Relaxed structures: GeTe

In GeTe, every Ge atom was replaced by Zn, Cd or Pb. Each began in the structure of GeTe, and the atoms and the lattice relaxed within its symmetry.

ZnTe (Fm-3m), unstable to distortion according to a learned potential, relaxed in PBE (VASP):
{"group": "Fm-3m", "cell": {"a": 5.772}, "sites": [["Te", "4b", 0, 0, 0.5], ["Zn", "4a", 0, 0, 0]]}
